Relaxed structures: Sc2HfIn3

Films of Sc2HfIn3 with (110) faces were cut to different thicknesses. Each has the bulk's composition, and bare surfaces. The in-plane lattice was held at the bulk's, and all atoms relaxed.

Sc2HfIn3 (P4/mmm), relaxed in r2SCAN+rVV10:
{"group": "P4/mmm", "cell": {"a": 3.161, "c": 12.956}, "sites": [["Hf", "1a", 0, 0, 0], ["In", "1d", 0.5, 0.5, 0.5], ["In", "2h", 0.5, 0.5, 0.1662], ["Sc", "2g", 0, 0, 0.333]]}

The (110) surface of Sc2HfIn3 (P4/mmm), 4.5 Å film, relaxed in r2SCAN:
12
Lattice="12.9947 0 0 0 4.4923 0 0 0 15.2255" pbc="T T F"
Sc 4.325 2.246 6.416
Sc 8.67 2.246 6.416
In 2.164 0 6.483
In 10.83 0 6.483
In 6.497 0 6.557
Hf 0 2.246 6.608
Hf 0 0 8.618
In 2.164 2.246 8.743
In 6.497 2.246 8.668
In 10.83 2.246 8.743
Sc 4.325 0 8.809
Sc 8.67 0 8.809

The (110) surface of Sc2HfIn3 (P4/mmm), 4.5 Å film, relaxed in PBEsol:
12
Lattice="12.859 0 0 0 4.4508 0 0 0 15.2255" pbc="T T F"
Sc 4.283 2.225 6.426
Sc 8.576 2.225 6.426
In 2.148 0 6.485
In 10.711 0 6.485
In 6.43 0 6.56
Hf 0 2.225 6.614
Hf 0 0 8.612
In 2.148 2.225 8.741
In 6.43 2.225 8.666
In 10.711 2.225 8.741
Sc 4.283 0 8.799
Sc 8.576 0 8.799

The (110) surface of Sc2HfIn3 (P4/mmm), 6.7 Å film, relaxed in r2SCAN:
18
Lattice="12.9947 0 0 0 4.4923 0 0 0 17.451" pbc="T T F"
In 2.133 0 6.403
In 6.497 0 6.435
In 10.862 0 6.403
Sc 4.305 2.246 6.393
Sc 8.69 2.246 6.393
Hf 0 2.246 6.591
Hf 0 0 8.726
Sc 4.326 0 8.726
Sc 8.669 0 8.726
In 2.196 2.246 8.726
In 6.497 2.246 8.726
In 10.799 2.246 8.726
Hf 0 2.246 10.86
In 2.133 0 11.048
In 6.497 0 11.016
In 10.862 0 11.048
Sc 4.305 2.246 11.058
Sc 8.69 2.246 11.058

The (110) surface of Sc2HfIn3 (P4/mmm), 6.7 Å film, relaxed in PBEsol:
18
Lattice="12.859 0 0 0 4.4508 0 0 0 17.451" pbc="T T F"
In 2.12 0 6.428
In 10.739 0 6.428
Sc 4.274 2.225 6.426
Sc 8.585 2.225 6.426
In 6.43 0 6.458
Hf 0 2.225 6.633
Hf 0 0 8.726
Sc 4.281 0 8.726
Sc 8.578 0 8.726
In 2.188 2.225 8.726
In 6.43 2.225 8.726
In 10.672 2.225 8.726
Hf 0 2.225 10.818
In 2.12 0 11.023
In 6.43 0 10.993
In 10.739 0 11.023
Sc 4.274 2.225 11.025
Sc 8.585 2.225 11.025

The (110) surface of Sc2HfIn3 (P4/mmm), 8.9 Å film, relaxed in r2SCAN:
24
Lattice="12.9947 0 0 0 4.4923 0 0 0 19.6765" pbc="T T F"
In 2.129 0 6.443
In 6.497 0 6.391
In 10.866 0 6.443
Sc 4.299 2.246 6.375
Sc 8.696 2.246 6.375
Hf 0 2.246 6.679
In 6.497 2.246 8.606
Sc 4.372 0 8.715
Sc 8.622 0 8.715
In 2.222 2.246 8.7
In 10.773 2.246 8.7
Hf 0 0 8.778
Hf 0 2.246 10.898
In 2.222 0 10.976
In 10.773 0 10.976
Sc 4.372 2.246 10.962
Sc 8.622 2.246 10.962
In 6.497 0 11.07
Hf 0 0 12.997
In 2.129 2.246 13.234
In 10.866 2.246 13.234
Sc 4.299 0 13.302
Sc 8.696 0 13.302
In 6.497 2.246 13.285

The (110) surface of Sc2HfIn3 (P4/mmm), 8.9 Å film, relaxed in PBEsol:
24
Lattice="12.859 0 0 0 4.4508 0 0 0 19.6765" pbc="T T F"
In 6.43 0 6.427
Sc 4.265 2.225 6.424
Sc 8.594 2.225 6.424
In 2.111 0 6.475
In 10.748 0 6.475
Hf 0 2.225 6.714
In 6.43 2.225 8.633
Sc 4.325 0 8.725
Sc 8.534 0 8.725
In 2.203 2.225 8.715
In 10.656 2.225 8.715
Hf 0 0 8.785
Hf 0 2.225 10.891
In 2.203 0 10.962
In 6.43 0 11.044
In 10.656 0 10.962
Sc 4.325 2.225 10.951
Sc 8.534 2.225 10.951
Hf 0 0 12.962
In 2.111 2.225 13.202
In 6.43 2.225 13.25
In 10.748 2.225 13.202
Sc 4.265 0 13.252
Sc 8.594 0 13.252

The (110) surface of Sc2HfIn3 (P4/mmm), 8.9 Å film, relaxed in r2SCAN+rVV10:
24
Lattice="12.956 0 0 0 4.471 0 0 0 19.6765" pbc="T T F"
In 6.478 0 6.408
Sc 4.286 2.236 6.377
Sc 8.67 2.236 6.377
In 2.123 0 6.457
In 10.833 0 6.457
Hf 0 2.236 6.679
In 6.478 2.236 8.613
Sc 4.357 0 8.718
Sc 8.599 0 8.718
In 2.213 2.236 8.705
In 10.743 2.236 8.705
Hf 0 0 8.78
Hf 0 2.236 10.896
In 2.213 0 10.972
In 10.743 0 10.972
Sc 4.357 2.236 10.959
Sc 8.599 2.236 10.959
In 6.478 0 11.064
Hf 0 0 12.997
In 2.123 2.236 13.219
In 10.833 2.236 13.219
Sc 4.286 0 13.3
Sc 8.67 0 13.3
In 6.478 2.236 13.269
